In2Ga2P2AsSb (P-4)

In2Ga2P2AsSb was modelled from In4P2AsSb (I-4; itself made from InP by substitution) by making a 2 + 2 superlattice of In and Ga (001) planes.

Structure relaxed by HSE06 in the program VASP. Relaxed separately: r2SCAN (VASP) and the machine-learned potential SevenNet-0.

Computing times, on virtual CPUs of a shared Intel Xeon server
Method | k-points | One run
HSE06 (VASP) | 2×2×1 | 11 min on 8 CPUs
r2SCAN (VASP) | 4×4×2 | 2.7 min on 4 CPUs
TASK (VASP) | 4×4×2 | 26 min on 2 CPUs
N12-SX (VASP) | 2×2×1 | 4.6 min on 4 CPUs
SevenNet-0 | n/a | under 1 s on 1 CPU
One run is the wall time to compute the 16-atom cell from scratch, at fixed geometry with those k-points, plus any analysis of its bands, orbitals and charges, which differs between methods. Semilocal runs correct the energies, forces and stresses of HSE06 (VASP) for a coarse k-mesh, and a single run's time leaves them out.

Spin-orbit coupling is left out of the properties listed below, though the crystal holds Sb. The formation energy's elemental references include orthorhombic P. The HSE06 k-mesh is coarse, which can put its gap about 0.1 eV off.

The crystal is tetragonal (P-4). Its primitive cell in extended XYZ format, in Å:
16
Lattice="0 -5.8793 0 -5.8793 0 0 0 0 -11.795" pbc="T T T"
P 0 -2.94 -8.629
P -2.94 0 -3.166
P 0 0 0
P -2.94 -2.94 -5.897
As -2.94 -2.94 0
As 0 0 -5.897
Ga -1.402 -1.611 -7.226
Ga -4.478 -4.268 -7.226
Ga -1.611 -4.478 -4.569
Ga -4.268 -1.402 -4.569
In -4.349 -4.538 -1.526
In -1.53 -1.341 -1.526
In -4.538 -1.53 -10.269
In -1.341 -4.349 -10.269
Sb -2.94 0 -8.632
Sb 0 -2.94 -3.163

Band gap (eV): HSE06 gives 1.11, r2SCAN gives 0.67
Formation energy (eV/atom): HSE06 gives −0.328, r2SCAN gives −0.336, SevenNet-0 gives −0.226
Volume per atom (Å³): HSE06 gives 25.48, r2SCAN gives 25.58, SevenNet-0 gives 26.27
Bulk modulus (GPa): SevenNet-0 gives 50

In HSE06 the gap is direct in this ordered cell; the valence edge is mainly P p and Sb p. Local-orbital LDA in the program SIESTA disagrees on the band gap, giving 0.20 eV. PBEsol in the program VASP disagrees on the band gap, giving 0.25 eV.

At 0 K, SevenNet-0 finds no imaginary vibration in a supercell of 64 atoms.